Relaxed structures: Ir4CoAl5

Films of Ir4CoAl5 with (110) faces were cut to different thicknesses. Each has the bulk's composition, and bare surfaces. The in-plane lattice was held at the bulk's, and all atoms relaxed.

The (110) surface of Ir4CoAl5 (P4/mmm), 4.2 Å film, spin-polarized, relaxed in PBEsol:
20
Lattice="14.7404 0 0 0 4.1923 0 0 0 15.0983" pbc="T T F"
Al 1.555 0 6.409
Al 4.435 0 6.418
Al 7.37 0 6.429
Al 10.305 0 6.418
Al 13.185 0 6.409
Ir 2.926 2.096 6.536
Ir 5.893 2.096 6.541
Ir 8.848 2.096 6.541
Ir 11.815 2.096 6.536
Co 0 2.096 6.829
Co 0 0 8.269
Ir 2.926 0 8.562
Ir 5.893 0 8.557
Ir 8.848 0 8.557
Ir 11.815 0 8.562
Al 1.555 2.096 8.689
Al 4.435 2.096 8.68
Al 7.37 2.096 8.669
Al 10.305 2.096 8.68
Al 13.185 2.096 8.689

The (110) surface of Ir4CoAl5 (P4/mmm), 4.2 Å film, spin-polarized, relaxed in r2SCAN:
20
Lattice="14.7654 0 0 0 4.1997 0 0 0 15.0983" pbc="T T F"
Al 4.463 0 6.431
Al 7.383 0 6.435
Al 10.302 0 6.431
Al 1.602 0 6.46
Al 13.163 0 6.46
Ir 2.962 2.1 6.515
Ir 5.913 2.1 6.535
Ir 8.852 2.1 6.535
Ir 11.804 2.1 6.515
Co 0 2.1 6.731
Co 0 0 8.367
Ir 2.962 0 8.583
Ir 5.913 0 8.564
Ir 8.852 0 8.564
Ir 11.804 0 8.583
Al 1.602 2.1 8.639
Al 13.163 2.1 8.639
Al 4.463 2.1 8.667
Al 7.383 2.1 8.663
Al 10.302 2.1 8.667

The (110) surface of Ir4CoAl5 (P4/mmm), 6.3 Å film, spin-polarized, relaxed in PBEsol:
30
Lattice="14.7404 0 0 0 4.1923 0 0 0 17.1966" pbc="T T F"
Al 4.378 0 6.395
Al 7.37 0 6.391
Al 10.362 0 6.395
Al 1.394 0 6.473
Al 13.346 0 6.473
Co 0 2.096 6.648
Ir 2.865 2.096 6.586
Ir 5.879 2.096 6.572
Ir 8.861 2.096 6.572
Ir 11.875 2.096 6.586
Co 0 0 8.598
Ir 2.889 0 8.598
Ir 5.875 0 8.598
Ir 8.865 0 8.598
Ir 11.852 0 8.598
Al 1.376 2.096 8.598
Al 4.383 2.096 8.598
Al 7.37 2.096 8.598
Al 10.357 2.096 8.598
Al 13.364 2.096 8.598
Co 0 2.096 10.549
Ir 2.865 2.096 10.61
Ir 5.879 2.096 10.624
Ir 8.861 2.096 10.624
Ir 11.875 2.096 10.61
Al 1.394 0 10.724
Al 13.346 0 10.724
Al 4.378 0 10.801
Al 7.37 0 10.806
Al 10.362 0 10.801

The (110) surface of Ir4CoAl5 (P4/mmm), 6.3 Å film, spin-polarized, relaxed in r2SCAN (doubtful):
30
Lattice="14.7654 0 0 0 4.1997 0 0 0 17.1966" pbc="T T F"
Al 4.402 0 6.399
Al 7.383 0 6.391
Al 10.363 0 6.399
Al 1.418 0 6.484
Al 13.347 0 6.484
Co 0 2.1 6.587
Ir 2.887 2.1 6.574
Ir 5.896 2.1 6.571
Ir 8.869 2.1 6.571
Ir 11.878 2.1 6.574
Co 0 0 8.598
Ir 2.886 0 8.598
Ir 5.884 0 8.598
Ir 8.882 0 8.598
Ir 11.879 0 8.598
Al 1.38 2.1 8.598
Al 4.393 2.1 8.598
Al 7.383 2.1 8.598
Al 10.372 2.1 8.598
Al 13.385 2.1 8.598
Co 0 2.1 10.61
Ir 2.887 2.1 10.622
Ir 5.896 2.1 10.626
Ir 8.869 2.1 10.626
Ir 11.878 2.1 10.622
Al 1.418 0 10.713
Al 13.347 0 10.713
Al 4.402 0 10.798
Al 7.383 0 10.806
Al 10.363 0 10.798

The (110) surface of Ir4CoAl5 (P4/mmm), 8.4 Å film, spin-polarized, relaxed in PBEsol:
40
Lattice="14.7404 0 0 0 4.1923 0 0 0 19.2949" pbc="T T F"
Al 4.369 0 6.368
Al 7.37 0 6.351
Al 10.371 0 6.368
Al 1.389 0 6.456
Al 13.351 0 6.456
Ir 2.855 2.096 6.598
Ir 5.876 2.096 6.57
Ir 8.864 2.096 6.57
Ir 11.886 2.096 6.598
Co 0 2.096 6.668
Co 0 0 8.63
Ir 2.881 0 8.636
Ir 5.876 0 8.624
Ir 8.865 0 8.624
Ir 11.859 0 8.636
Al 1.365 2.096 8.614
Al 4.383 2.096 8.577
Al 7.37 2.096 8.576
Al 10.358 2.096 8.577
Al 13.375 2.096 8.614
Al 1.365 0 10.681
Al 4.383 0 10.718
Al 7.37 0 10.719
Al 10.358 0 10.718
Al 13.375 0 10.681
Co 0 2.096 10.665
Ir 2.881 2.096 10.659
Ir 5.876 2.096 10.671
Ir 8.865 2.096 10.671
Ir 11.859 2.096 10.659
Co 0 0 12.627
Ir 2.855 0 12.697
Ir 5.876 0 12.725
Ir 8.864 0 12.725
Ir 11.886 0 12.697
Al 1.389 2.096 12.839
Al 13.351 2.096 12.839
Al 4.369 2.096 12.927
Al 7.37 2.096 12.944
Al 10.371 2.096 12.927

The (110) surface of Ir4CoAl5 (P4/mmm), 8.4 Å film, spin-polarized, relaxed in r2SCAN (doubtful):
40
Lattice="14.7654 0 0 0 4.1997 0 0 0 19.2949" pbc="T T F"
Al 7.383 0 6.345
Al 4.409 0 6.374
Al 10.356 0 6.374
Al 1.429 0 6.494
Al 13.336 0 6.494
Co 0 2.1 6.587
Ir 2.887 2.1 6.578
Ir 5.898 2.1 6.559
Ir 8.867 2.1 6.559
Ir 11.879 2.1 6.578
Co 0 0 8.636
Ir 2.886 0 8.644
Ir 5.888 0 8.63
Ir 8.877 0 8.63
Ir 11.879 0 8.644
Al 1.371 2.1 8.588
Al 4.4 2.1 8.565
Al 7.383 2.1 8.567
Al 10.365 2.1 8.565
Al 13.395 2.1 8.588
Al 1.371 0 10.707
Al 4.4 0 10.73
Al 7.383 0 10.728
Al 10.365 0 10.73
Al 13.395 0 10.707
Co 0 2.1 10.659
Ir 2.886 2.1 10.651
Ir 5.888 2.1 10.665
Ir 8.877 2.1 10.665
Ir 11.879 2.1 10.651
Co 0 0 12.708
Ir 2.887 0 12.717
Ir 5.898 0 12.736
Ir 8.867 0 12.736
Ir 11.879 0 12.717
Al 1.429 2.1 12.801
Al 13.336 2.1 12.801
Al 4.409 2.1 12.921
Al 10.356 2.1 12.921
Al 7.383 2.1 12.95
